Relaxed structures: Ti6VSb2

One point defect at a time was put into Ti6VSb2: Sb-on-Ti antisite (13-fold site); Sb vacancy. The perfect cell has 27 atoms. Its lattice was held, and the atoms relaxed.

Ti6VSb2 (P-62m), relaxed in r2SCAN:
{"group": "P-62m", "cell": {"a": 7.281, "c": 3.513}, "sites": [["Sb", "2d", "1/3", "2/3", 0.5], ["Ti", "3f", 0, 0.3882, 0], ["Ti", "3g", 0, 0.7597, 0.5], ["V", "1a", 0, 0, 0]]}

Ti6VSb2 (P-62m), relaxed in PBEsol:
{"group": "P-62m", "cell": {"a": 7.241, "c": 3.45}, "sites": [["Sb", "2d", "1/3", "2/3", 0.5], ["Ti", "3f", 0, 0.3878, 0], ["Ti", "3g", 0, 0.7583, 0.5], ["V", "1a", 0, 0, 0]]}

Ti6VSb2 (started in P-62m), relaxed in r2SCAN+D3(BJ):
{"group": "P31m", "cell": {"a": 7.236, "c": 3.476}, "sites": [["Sb", "2b", "1/3", "2/3", 0.5001], ["Ti", "3c", 0, 0.2409, 0.5], ["Ti", "3c", 0, 0.6107, 0], ["V", "1a", 0, 0, 0.9999]]}

A neutral Sb-on-Ti antisite (13-fold site) in Ti6VSb2 (P-62m), 27-atom cell, relaxed in r2SCAN:
27
Lattice="3.6407 -6.3058 -3.5126 -7.2813 0 -3.5126 3.6407 6.3058 -3.5126" pbc="T T T"
Ti -0.998 1.728 -8.989
Ti -0.763 -1.524 -8.801
Ti 1.701 -0.101 -8.801
Ti -2.185 -3.904 -7.059
Ti 4.473 -0.06 -7.059
V -0.088 0.152 -7.136
Ti 1.471 -2.548 -7.028
Ti -2.753 0 -7
Ti 1.377 2.384 -7
Ti -2.169 3.757 -7.022
Sb -0.11 -4.324 -5.312
Sb 3.799 -2.067 -5.312
Ti -0.768 -1.516 -5.312
Ti 1.697 -0.093 -5.312
Ti -0.863 1.495 -5.266
Sb -3.619 2.075 -5.273
Sb 0.012 4.172 -5.273
Sb -3.458 -2.083 -5.21
Ti -5.493 -0.029 -5.221
Sb 3.533 1.953 -5.21
Ti 2.772 4.743 -5.221
Ti 2.641 -4.574 -5.072
V 3.592 -6.221 -3.543
Sb 1.287 -2.23 -3.472
Ti -2.772 -0.018 -3.509
Ti 1.402 2.392 -3.509
V -0.079 0.136 -3.385

A neutral Sb-on-Ti antisite (13-fold site) in Ti6VSb2 (P-62m), 27-atom cell, relaxed in PBEsol:
27
Lattice="3.6207 -6.2713 -3.4496 -7.2415 0 -3.4496 3.6207 6.2713 -3.4496" pbc="T T T"
Ti -0.971 1.682 -8.799
Ti -0.781 -1.519 -8.643
Ti 1.706 -0.083 -8.643
V -0.058 0.1 -6.97
Ti -2.184 -3.867 -6.934
Ti 1.442 -2.497 -6.919
Ti -2.733 -0.004 -6.875
Ti 4.441 -0.042 -6.934
Ti 1.37 2.365 -6.875
Ti -2.181 3.777 -6.891
Sb -0.103 -4.285 -5.222
Sb 3.762 -2.054 -5.222
Ti -0.795 -1.528 -5.208
Ti 1.721 -0.075 -5.208
Ti -0.868 1.504 -5.156
Sb -3.603 2.068 -5.18
Sb 0.01 4.154 -5.18
Sb -3.464 -2.075 -5.112
Ti -5.455 -0.015 -5.131
Sb 3.529 1.962 -5.112
Ti 2.741 4.716 -5.131
Ti 2.642 -4.576 -5.014
V 3.586 -6.211 -3.488
Sb 1.294 -2.241 -3.417
Ti -2.755 -0.01 -3.445
V -0.058 0.101 -3.353
Ti 1.386 2.381 -3.445

A neutral Sb-on-Ti antisite (13-fold site) in Ti6VSb2 (P-62m), 27-atom cell, relaxed in r2SCAN+D3(BJ):
27
Lattice="3.6181 -6.2667 -3.4762 -7.2361 0 -3.4762 3.6181 6.2667 -3.4762" pbc="T T T"
Ti -0.992 1.718 -8.899
Ti -0.763 -1.515 -8.7
Ti 1.693 -0.097 -8.7
V -0.088 0.153 -7.053
Ti -2.17 -3.874 -6.984
Ti 1.463 -2.534 -6.951
Ti 4.44 -0.058 -6.984
Ti -2.745 0.002 -6.926
Ti 1.37 2.378 -6.926
Ti -2.156 3.734 -6.949
Sb -0.107 -4.297 -5.254
Sb 3.774 -2.056 -5.254
Ti -0.77 -1.518 -5.26
Ti 1.7 -0.092 -5.26
Sb -3.443 -2.07 -5.158
Ti -5.456 -0.028 -5.175
Ti -0.864 1.497 -5.204
Sb 3.514 1.947 -5.158
Sb -3.6 2.065 -5.217
Sb 0.012 4.15 -5.217
Ti 2.752 4.711 -5.175
Ti 2.629 -4.553 -5.026
V 3.577 -6.195 -3.507
Ti -2.763 -0.016 -3.472
Ti 1.395 2.384 -3.472
Sb 1.288 -2.231 -3.446
V -0.074 0.128 -3.364

A neutral Sb vacancy in Ti6VSb2 (P-62m), 27-atom cell, relaxed in r2SCAN:
{"group": "R3", "cell": {"a": 12.612, "c": 10.538}, "sites": [["Sb", "3a", 0, 0, 0.4909], ["Sb", "3a", 0, 0, 0.8429], ["Sb", "9b", 0.0001, 0.6656, 0.4998], ["Ti", "9b", 0.0735, 0.871, 0.6657], ["Ti", "9b", 0.0765, 0.8667, 0.3365], ["Ti", "9b", 0.0786, 0.8676, 0.9972], ["Ti", "9b", 0.1587, 0.4134, 0.4988], ["Ti", "9b", 0.1602, 0.4143, 0.1656], ["Ti", "9b", 0.1718, 0.4318, 0.8362], ["V", "9b", 0.0013, 0.3309, 0.0001]]}

A neutral Sb vacancy in Ti6VSb2 (P-62m), 27-atom cell, relaxed in PBEsol:
{"group": "R3", "cell": {"a": 12.543, "c": 10.349}, "sites": [["Sb", "3a", 0, 0, 0.1757], ["Sb", "3a", 0, 0, 0.8248], ["Sb", "9b", 0.0001, 0.6655, 0.8332], ["Ti", "9b", 0.074, 0.8713, 0.9992], ["Ti", "9b", 0.0767, 0.8674, 0.6698], ["Ti", "9b", 0.0786, 0.8683, 0.3306], ["Ti", "9b", 0.1598, 0.4139, 0.832], ["Ti", "9b", 0.161, 0.4144, 0.4992], ["Ti", "9b", 0.1734, 0.433, 0.1691], ["V", "9b", 0.0018, 0.331, 0.3334]]}

A neutral Sb vacancy in Ti6VSb2 (P-62m), 27-atom cell, relaxed in r2SCAN+D3(BJ):
{"group": "R3", "cell": {"a": 12.533, "c": 10.429}, "sites": [["Sb", "3a", 0, 0, 0.1753], ["Sb", "3a", 0, 0, 0.8246], ["Sb", "9b", 0.0004, 0.6655, 0.8333], ["Ti", "9b", 0.0734, 0.8709, 0.9988], ["Ti", "9b", 0.0755, 0.8669, 0.6695], ["Ti", "9b", 0.077, 0.8678, 0.3312], ["Ti", "9b", 0.1587, 0.4135, 0.8316], ["Ti", "9b", 0.1604, 0.4143, 0.4996], ["Ti", "9b", 0.1744, 0.435, 0.1692], ["V", "9b", 0.0021, 0.3304, 0.3334]]}
